Relaxed structures: Ti2Nb3MoC4

In Ti2Nb3MoC4, every Ti atom was replaced by V or Hf. Each began in the structure of Ti2Nb3MoC4, and the atoms and the lattice relaxed within its symmetry.

Ti2Nb3MoC4 (P3m1), unstable to distortion according to a learned potential, relaxed in PBEsol (VASP):
{"group": "P3m1", "cell": {"a": 3.074, "c": 15.19}, "sites": [["C", "1b", "1/3", "2/3", 0.0854], ["C", "1b", "1/3", "2/3", 0.4129], ["C", "1c", "2/3", "1/3", 0.5825], ["C", "1c", "2/3", "1/3", 0.9183], ["Mo", "1a", 0, 0, 0.4961], ["Nb", "1b", "1/3", "2/3", 0.6583], ["Nb", "1b", "1/3", "2/3", 0.8408], ["Nb", "1c", "2/3", "1/3", 0.1624], ["Ti", "1a", 0, 0, 0.0016], ["Ti", "1c", "2/3", "1/3", 0.3418]]}

Ti2Nb3MoC4 (P3m1), unstable to distortion according to a learned potential, relaxed in rMS-RPBEl (VASP):
{"group": "P3m1", "cell": {"a": 3.104, "c": 15.297}, "sites": [["C", "1b", "1/3", "2/3", 0.0855], ["C", "1b", "1/3", "2/3", 0.4137], ["C", "1c", "2/3", "1/3", 0.5833], ["C", "1c", "2/3", "1/3", 0.9175], ["Mo", "1a", 0, 0, 0.4968], ["Nb", "1b", "1/3", "2/3", 0.6573], ["Nb", "1b", "1/3", "2/3", 0.8404], ["Nb", "1c", "2/3", "1/3", 0.162], ["Ti", "1a", 0, 0, 0.0012], ["Ti", "1c", "2/3", "1/3", 0.3424]]}

V2Nb3MoC4 (P3m1), spin-polarized, unstable to distortion according to a learned potential, relaxed in rMS-RPBEl (VASP):
{"group": "P3m1", "cell": {"a": 3.069, "c": 14.994}, "sites": [["C", "1b", "1/3", "2/3", 0.0849], ["C", "1b", "1/3", "2/3", 0.4024], ["C", "1c", "2/3", "1/3", 0.5786], ["C", "1c", "2/3", "1/3", 0.9257], ["Mo", "1a", 0, 0, 0.4924], ["Nb", "1b", "1/3", "2/3", 0.6591], ["Nb", "1b", "1/3", "2/3", 0.8462], ["Nb", "1c", "2/3", "1/3", 0.1645], ["V", "1a", 0, 0, 0.0054], ["V", "1c", "2/3", "1/3", 0.3407]]}

Hf2Nb3MoC4 (P3m1), unstable to distortion according to a learned potential, relaxed in rMS-RPBEl (VASP):
{"group": "P3m1", "cell": {"a": 3.182, "c": 15.609}, "sites": [["C", "1b", "1/3", "2/3", 0.0878], ["C", "1b", "1/3", "2/3", 0.4241], ["C", "1c", "2/3", "1/3", 0.5877], ["C", "1c", "2/3", "1/3", 0.9067], ["Hf", "1a", 0, 0, 0.997], ["Hf", "1c", "2/3", "1/3", 0.3457], ["Mo", "1a", 0, 0, 0.5027], ["Nb", "1b", "1/3", "2/3", 0.6546], ["Nb", "1b", "1/3", "2/3", 0.8337], ["Nb", "1c", "2/3", "1/3", 0.16]]}

Hf2Nb3MoC4 (P3m1), held on the lattice of Ti2Nb3MoC4, relaxed in PBEsol (VASP):
{"group": "P3m1", "cell": {"a": 3.074, "c": 15.19}, "sites": [["C", "1b", "1/3", "2/3", 0.089], ["C", "1b", "1/3", "2/3", 0.4225], ["C", "1c", "2/3", "1/3", 0.5861], ["C", "1c", "2/3", "1/3", 0.9076], ["Hf", "1a", 0, 0, 0.998], ["Hf", "1c", "2/3", "1/3", 0.3409], ["Mo", "1a", 0, 0, 0.5017], ["Nb", "1b", "1/3", "2/3", 0.6584], ["Nb", "1b", "1/3", "2/3", 0.8317], ["Nb", "1c", "2/3", "1/3", 0.1641]]}

Hf2Nb3MoC4 (P3m1), held on the lattice of Ti2Nb3MoC4, relaxed in rMS-RPBEl (VASP):
{"group": "P3m1", "cell": {"a": 3.104, "c": 15.296}, "sites": [["C", "1b", "1/3", "2/3", 0.0888], ["C", "1b", "1/3", "2/3", 0.4224], ["C", "1c", "2/3", "1/3", 0.5866], ["C", "1c", "2/3", "1/3", 0.9076], ["Hf", "1a", 0, 0, 0.9979], ["Hf", "1c", "2/3", "1/3", 0.342], ["Mo", "1a", 0, 0, 0.5019], ["Nb", "1b", "1/3", "2/3", 0.6574], ["Nb", "1b", "1/3", "2/3", 0.8321], ["Nb", "1c", "2/3", "1/3", 0.1635]]}
